Relaxed structures: MgZn3O4

In MgZn3O4, every Mg atom was replaced by Ca or Cd. Each began in the structure of MgZn3O4, and the atoms and the lattice relaxed within its symmetry.

MgZn3O4 (R-3m), relaxed in rVV10 (VASP):
{"group": "R-3m", "cell": {"a": 3.065, "c": 29.97}, "sites": [["Mg", "3a", 0, 0, 0], ["O", "6c", 0, 0, 0.1245], ["O", "6c", 0, 0, 0.3729], ["Zn", "3b", 0, 0, 0.5], ["Zn", "6c", 0, 0, 0.251]]}

CdZn3O4 (R-3m), relaxed in rVV10 (VASP):
{"group": "R-3m", "cell": {"a": 3.15, "c": 31.189}, "sites": [["Cd", "3a", 0, 0, 0], ["O", "6c", 0, 0, 0.1271], ["O", "6c", 0, 0, 0.3821], ["Zn", "3b", 0, 0, 0.5], ["Zn", "6c", 0, 0, 0.246]]}
